Relaxed structures: HfZrCN

In HfZrCN, one Hf atom in 7 was replaced by Ti, W or Pb. All runs used one cell of 28 atoms, in which the atoms and the lattice relaxed.

Ti substituting for Hf in HfZrCN (R3m), 1 in 7, relaxed in PBE:
{"group": "R3", "cell": {"a": 8.62, "c": 16.005}, "sites": [["C", "3a", 0, 0, 0.1772], ["C", "9b", 0.0479, 0.8095, 0.8438], ["C", "9b", 0.1463, 0.4329, 0.1761], ["Hf", "9b", 0.0487, 0.8083, 0.096], ["Hf", "9b", 0.1426, 0.4261, 0.4292], ["N", "3a", 0, 0, 0.6798], ["N", "9b", 0.0466, 0.8109, 0.3473], ["N", "9b", 0.1423, 0.4285, 0.6801], ["Ti", "3a", 0, 0, 0.4337], ["Zr", "3a", 0, 0, 0.9271], ["Zr", "9b", 0.0478, 0.8106, 0.5934], ["Zr", "9b", 0.1432, 0.4303, 0.9281]]}

W substituting for Hf in HfZrCN (R3m), 1 in 7, relaxed in PBE:
{"group": "R3", "cell": {"a": 8.619, "c": 16.005}, "sites": [["C", "3a", 0, 0, 0.4623], ["C", "9b", 0.0474, 0.8089, 0.1292], ["C", "9b", 0.1453, 0.4314, 0.462], ["Hf", "9b", 0.048, 0.8076, 0.381], ["Hf", "9b", 0.1434, 0.4264, 0.7145], ["N", "3a", 0, 0, 0.9662], ["N", "9b", 0.045, 0.8112, 0.6333], ["N", "9b", 0.143, 0.4292, 0.9661], ["W", "3a", 0, 0, 0.7277], ["Zr", "3a", 0, 0, 0.2123], ["Zr", "9b", 0.0487, 0.8115, 0.8789], ["Zr", "9b", 0.139, 0.4298, 0.2123]]}

Pb substituting for Hf in HfZrCN (R3m), 1 in 7, relaxed in PBE:
{"group": "R3", "cell": {"a": 8.762, "c": 16.148}, "sites": [["C", "3a", 0, 0, 0.3926], ["C", "9b", 0.0523, 0.2535, 0.0575], ["C", "9b", 0.1429, 0.7139, 0.3942], ["Hf", "9b", 0.0466, 0.2354, 0.8091], ["Hf", "9b", 0.1423, 0.7099, 0.1416], ["N", "3a", 0, 0, 0.8917], ["N", "9b", 0.0437, 0.2369, 0.5574], ["N", "9b", 0.1182, 0.718, 0.8964], ["Pb", "3a", 0, 0, 0.1416], ["Zr", "3a", 0, 0, 0.6439], ["Zr", "9b", 0.0525, 0.2387, 0.3087], ["Zr", "9b", 0.1464, 0.7185, 0.6452]]}
